Relaxed structures: AlH3

In AlH3, one Al atom in 18 (site 1 of 2) was replaced by Zn or Ge. All runs used one cell of 72 atoms, in which the atoms and the lattice relaxed.

AlH3 (Cmcm), relaxed in r2SCAN:
{"group": "Cmcm", "cell": {"a": 6.473, "b": 11.047, "c": 6.547}, "sites": [["Al", "4a", 0, 0, 0], ["Al", "8d", 0.25, 0.25, 0], ["H", "4c", 0, 0.0439, 0.75], ["H", "8f", 0, 0.2858, 0.5558], ["H", "8g", 0.2062, 0.286, 0.25], ["H", "16h", 0.1906, 0.1024, 0.0504]]}

Zn substituting for Al (site 1 of 2) in AlH3 (Cmcm), 1 in 18, spin-polarized, relaxed in r2SCAN:
{"group": "P-1", "cell": {"a": 9.164, "b": 9.2, "c": 9.222, "alpha": 74.62, "beta": 74.83, "gamma": 74.16}, "sites": [["Al", "1c", 0, 0.5, 0], ["Al", "1d", 0.5, 0, 0], ["Al", "1f", 0.5, 0, 0.5], ["Al", "1g", 0, 0.5, 0.5], ["Al", "1h", 0.5, 0.5, 0.5], ["Al", "2i", 0.1646, 0.1698, 0.1661], ["Al", "2i", 0.1647, 0.6661, 0.6655], ["Al", "2i", 0.1672, 0.6656, 0.1655], ["Al", "2i", 0.3317, 0.3323, 0.3352], ["Al", "2i", 0.333, 0.8351, 0.3326], ["Al", "2i", 0.3333, 0.8297, 0.8325], ["H", "2i", 0.0187, 0.2253, 0.3148], ["H", "2i", 0.031, 0.6103, 0.1094], ["H", "2i", 0.0419, 0.1339, 0.0839], ["H", "2i", 0.0534, 0.8527, 0.1432], ["H", "2i", 0.0663, 0.6375, 0.3514], ["H", "2i", 0.1058, 0.5306, 0.6119], ["H", "2i", 0.137, 0.5654, 0.8503], ["H", "2i", 0.1464, 0.3562, 0.0599], ["H", "2i", 0.1496, 0.3552, 0.4451], ["H", "2i", 0.177, 0.9788, 0.8874], ["H", "2i", 0.1909, 0.9869, 0.2789], ["H", "2i", 0.1963, 0.7661, 0.4799], ["H", "2i", 0.2262, 0.8001, 0.7214], ["H", "2i", 0.2697, 0.6918, 0.9808], ["H", "2i", 0.2775, 0.4829, 0.1915], ["H", "2i", 0.2922, 0.2082, 0.2508], ["H", "2i", 0.2988, 0.733, 0.2173], ["H", "2i", 0.3208, 0.1169, 0.025], ["H", "2i", 0.35, 0.5569, 0.6422], ["H", "2i", 0.3678, 0.9356, 0.4472], ["H", "2i", 0.374, 0.4578, 0.4175], ["H", "2i", 0.3878, 0.1828, 0.4781], ["H", "2i", 0.398, 0.9698, 0.6852], ["H", "2i", 0.4285, 0.87, 0.9485], ["H", "2i", 0.472, 0.9002, 0.1857], ["H", "2i", 0.4767, 0.6817, 0.3872], ["H", "2i", 0.4853, 0.6891, 0.776], ["Zn", "1a", 0, 0, 0]]}

Zn substituting for Al (site 1 of 2) in AlH3 (Cmcm), 1 in 18, spin-polarized, relaxed in PBEsol:
{"group": "P-1", "cell": {"a": 9.082, "b": 9.113, "c": 9.171, "alpha": 75.03, "beta": 75.18, "gamma": 74.06}, "sites": [["Al", "1c", 0, 0.5, 0], ["Al", "1d", 0.5, 0, 0], ["Al", "1f", 0.5, 0, 0.5], ["Al", "1g", 0, 0.5, 0.5], ["Al", "1h", 0.5, 0.5, 0.5], ["Al", "2i", 0.1637, 0.1696, 0.1652], ["Al", "2i", 0.1644, 0.6663, 0.6657], ["Al", "2i", 0.1673, 0.6657, 0.1652], ["Al", "2i", 0.3321, 0.3321, 0.3348], ["Al", "2i", 0.3327, 0.8304, 0.833], ["Al", "2i", 0.3329, 0.8351, 0.3326], ["H", "2i", 0.0204, 0.6142, 0.1158], ["H", "2i", 0.0241, 0.2273, 0.3206], ["H", "2i", 0.0288, 0.1437, 0.0844], ["H", "2i", 0.0548, 0.8572, 0.1484], ["H", "2i", 0.0723, 0.6404, 0.3556], ["H", "2i", 0.1106, 0.5194, 0.6184], ["H", "2i", 0.1397, 0.5711, 0.8545], ["H", "2i", 0.146, 0.3485, 0.4425], ["H", "2i", 0.1527, 0.3591, 0.0616], ["H", "2i", 0.1815, 0.9854, 0.8902], ["H", "2i", 0.183, 0.9831, 0.2768], ["H", "2i", 0.1936, 0.7598, 0.4755], ["H", "2i", 0.2215, 0.811, 0.7151], ["H", "2i", 0.2645, 0.6885, 0.9765], ["H", "2i", 0.2762, 0.4781, 0.1848], ["H", "2i", 0.303, 0.1973, 0.2498], ["H", "2i", 0.3106, 0.7277, 0.2112], ["H", "2i", 0.3144, 0.1142, 0.0173], ["H", "2i", 0.3544, 0.5583, 0.6486], ["H", "2i", 0.3557, 0.9411, 0.4535], ["H", "2i", 0.363, 0.4695, 0.4167], ["H", "2i", 0.3897, 0.1879, 0.4846], ["H", "2i", 0.4038, 0.9731, 0.6894], ["H", "2i", 0.4362, 0.857, 0.9546], ["H", "2i", 0.4745, 0.9068, 0.1903], ["H", "2i", 0.481, 0.6826, 0.7734], ["H", "2i", 0.484, 0.6859, 0.3898], ["Zn", "1a", 0, 0, 0]]}

Ge substituting for Al (site 1 of 2) in AlH3 (Cmcm), 1 in 18, relaxed in r2SCAN:
{"group": "P-1", "cell": {"a": 9.234, "b": 9.237, "c": 9.261, "alpha": 74.7, "beta": 74.72, "gamma": 74.44}, "sites": [["Al", "1a", 0, 0, 0], ["Al", "1c", 0, 0.5, 0], ["Al", "1d", 0.5, 0, 0], ["Al", "1f", 0.5, 0, 0.5], ["Al", "1g", 0, 0.5, 0.5], ["Al", "2i", 0.1605, 0.6718, 0.6673], ["Al", "2i", 0.1658, 0.6671, 0.1662], ["Al", "2i", 0.1675, 0.1681, 0.1615], ["Al", "2i", 0.3278, 0.8388, 0.3319], ["Al", "2i", 0.3318, 0.3302, 0.3299], ["Al", "2i", 0.3328, 0.8351, 0.8333], ["Ge", "1h", 0.5, 0.5, 0.5], ["H", "2i", 0.0205, 0.2202, 0.3074], ["H", "2i", 0.0354, 0.6031, 0.111], ["H", "2i", 0.0417, 0.1257, 0.0818], ["H", "2i", 0.0543, 0.8498, 0.1423], ["H", "2i", 0.0637, 0.6366, 0.3501], ["H", "2i", 0.1032, 0.5382, 0.6094], ["H", "2i", 0.1352, 0.5668, 0.8507], ["H", "2i", 0.1446, 0.3497, 0.0533], ["H", "2i", 0.1516, 0.3569, 0.4449], ["H", "2i", 0.1812, 0.9772, 0.8888], ["H", "2i", 0.1877, 0.9877, 0.2748], ["H", "2i", 0.1904, 0.7743, 0.4823], ["H", "2i", 0.2294, 0.7992, 0.722], ["H", "2i", 0.2679, 0.6976, 0.9822], ["H", "2i", 0.2781, 0.4845, 0.1898], ["H", "2i", 0.2916, 0.2069, 0.2476], ["H", "2i", 0.2953, 0.7306, 0.2239], ["H", "2i", 0.318, 0.1137, 0.0212], ["H", "2i", 0.3457, 0.5576, 0.6406], ["H", "2i", 0.3682, 0.9368, 0.4445], ["H", "2i", 0.3789, 0.454, 0.4151], ["H", "2i", 0.3889, 0.182, 0.4741], ["H", "2i", 0.3975, 0.973, 0.6845], ["H", "2i", 0.4355, 0.8701, 0.9447], ["H", "2i", 0.4679, 0.8997, 0.1839], ["H", "2i", 0.472, 0.6832, 0.3877], ["H", "2i", 0.4845, 0.6926, 0.7784]]}

Ge substituting for Al (site 1 of 2) in AlH3 (Cmcm), 1 in 18, relaxed in PBEsol:
{"group": "P-1", "cell": {"a": 9.15, "b": 9.163, "c": 9.212, "alpha": 75.1, "beta": 75.16, "gamma": 74.41}, "sites": [["Al", "1c", 0, 0.5, 0], ["Al", "1d", 0.5, 0, 0], ["Al", "1f", 0.5, 0, 0.5], ["Al", "1g", 0, 0.5, 0.5], ["Al", "1h", 0.5, 0.5, 0.5], ["Al", "2i", 0.1671, 0.6656, 0.6662], ["Al", "2i", 0.1703, 0.1682, 0.1702], ["Al", "2i", 0.1724, 0.6598, 0.1671], ["Al", "2i", 0.3316, 0.3326, 0.3389], ["Al", "2i", 0.3356, 0.8326, 0.3332], ["Al", "2i", 0.3392, 0.8272, 0.8318], ["Ge", "1a", 0, 0, 0], ["H", "2i", 0.0204, 0.2244, 0.3162], ["H", "2i", 0.0269, 0.6086, 0.1155], ["H", "2i", 0.0352, 0.1316, 0.0852], ["H", "2i", 0.0614, 0.85, 0.1454], ["H", "2i", 0.073, 0.6378, 0.3548], ["H", "2i", 0.1085, 0.5236, 0.6175], ["H", "2i", 0.1389, 0.5697, 0.8544], ["H", "2i", 0.1458, 0.3487, 0.4437], ["H", "2i", 0.1499, 0.3523, 0.0573], ["H", "2i", 0.1867, 0.9803, 0.2747], ["H", "2i", 0.1873, 0.9772, 0.891], ["H", "2i", 0.1955, 0.7616, 0.4778], ["H", "2i", 0.225, 0.8068, 0.718], ["H", "2i", 0.2693, 0.6866, 0.9778], ["H", "2i", 0.2772, 0.4737, 0.1862], ["H", "2i", 0.3056, 0.1964, 0.2524], ["H", "2i", 0.3116, 0.7236, 0.2157], ["H", "2i", 0.3129, 0.1082, 0.02], ["H", "2i", 0.3548, 0.5565, 0.6483], ["H", "2i", 0.3584, 0.9407, 0.4509], ["H", "2i", 0.3622, 0.4705, 0.4181], ["H", "2i", 0.3885, 0.1868, 0.4852], ["H", "2i", 0.4054, 0.9703, 0.6883], ["H", "2i", 0.4427, 0.8563, 0.9508], ["H", "2i", 0.4761, 0.9036, 0.1888], ["H", "2i", 0.4838, 0.6806, 0.7714], ["H", "2i", 0.4841, 0.6853, 0.3919]]}
